Relaxed structures: Ir3S8

In Ir3S8, every S atom was replaced by Se or Te. Each began in the structure of Ir3S8, and the atoms and the lattice relaxed within its symmetry.

Ir3S8 (R-3), relaxed in mBEEF (VASP):
{"group": "R-3", "cell": {"a": 7.937, "c": 9.953}, "sites": [["Ir", "9d", 0, 0.5, 0.5], ["S", "6c", 0, 0, 0.1295], ["S", "18f", 0.022, 0.2663, 0.3662]]}

Ir3S8 (R-3), relaxed in optB88-vdW (SIESTA):
{"group": "R-3", "cell": {"a": 8.08, "c": 10.005}, "sites": [["Ir", "9d", 0, 0.5, 0.5], ["S", "6c", 0, 0, 0.1259], ["S", "18f", 0.0189, 0.2592, 0.3712]]}

Ir3Se8 (R-3), relaxed in r2SCAN (VASP):
{"group": "R-3", "cell": {"a": 8.529, "c": 10.392}, "sites": [["Ir", "9d", 0, 0.5, 0.5], ["Se", "6c", 0, 0, 0.1264], ["Se", "18f", 0.0103, 0.2571, 0.3733]]}

Ir3Te8 (R-3), relaxed in mBEEF (VASP):
{"group": "R-3", "cell": {"a": 9.145, "c": 10.948}, "sites": [["Ir", "9d", 0, 0.5, 0.5], ["Te", "6c", 0, 0, 0.1326], ["Te", "18f", 0.0025, 0.7478, 0.6228]]}

Ir3Te8 (R-3), relaxed in optB88-vdW (SIESTA):
{"group": "R-3", "cell": {"a": 9.397, "c": 11.292}, "sites": [["Ir", "9d", 0, 0.5, 0.5], ["Te", "6c", 0, 0, 0.1314], ["Te", "18f", 0.0026, 0.7513, 0.6212]]}
